Orthorhombic YLu3Zr2P6 from first principles

This crystal was built from Y2ZrP3 (I4/mmm) by replacing 75% of the Y by Lu in an ordered pattern.

Method
We optimised the atoms and lattice with plane-wave r2SCAN, keeping the symmetry. For comparison we relaxed it with PBEsol and the machine-learned potential PET-OMat-S.

Computing times, on virtual CPUs of a shared AMD EPYC server
Method | k-points | One run
r2SCAN | 6×6×6 | 2.2 min on 1 CPU
PBEsol | 6×6×6 | 1.7 min on 1 CPU
r2SCAN+SOC | 6×6×6 | 2.5 min on 4 CPUs
PET-OMat-S | n/a | under 1 s on 1 CPU
One run is the wall time to compute the 12-atom cell from scratch, at fixed geometry with those k-points, plus any analysis of its bands, orbitals and charges, which differs between methods.

The formation energy's elemental references include orthorhombic P. The density of states is a broadened average over interpolated bands, and can be 20% or more from the value at the Fermi level itself.

Structure
The crystal is orthorhombic (Amm2). Its primitive cell in fractional coordinates:
a, b, c = 5.456, 5.457, 8.616 Å; α, β, γ = 71.54°, 90°, 90°
P 0 0.5002 0.9997
P 0.5 0.998 0.0041
P 0 0.836 0.328
P 0.5 0.3381 0.3239
P 0.5 0.6639 0.6721
P 0 0.1639 0.6722
Lu 0 0.6669 0.6662
Lu 0.5 0.8328 0.3343
Lu 0 0.3335 0.3329
Y 0.5 0.1667 0.6665
Zr 0 0.9998 0.0004
Zr 0.5 0.5002 0.9996

Stability
At 0 K, r2SCAN finds no imaginary vibration at the zone centre. Its r2SCAN energy of mixing from Y2ZrP3 and Lu2ZrP3 in the I4/mmm structure is +4 meV/atom.

Properties
Formation energy (eV/atom): r2SCAN gives −1.719, PBEsol gives −1.566, PET-OMat-S gives −1.522
Volume per atom (Å³): r2SCAN gives 20.27, PBEsol gives 19.54, PET-OMat-S gives 20.36
Bulk modulus (GPa): PBEsol gives 112, PET-OMat-S gives 101
Density of states within 0.4 eV of E_F (states/eV per atom): r2SCAN gives 0.25, PBEsol gives 0.26
Shear modulus (GPa): PBEsol gives 76, PET-OMat-S gives 67

It has no band gap in r2SCAN, and the states at the Fermi level are mainly Zr d and Lu d.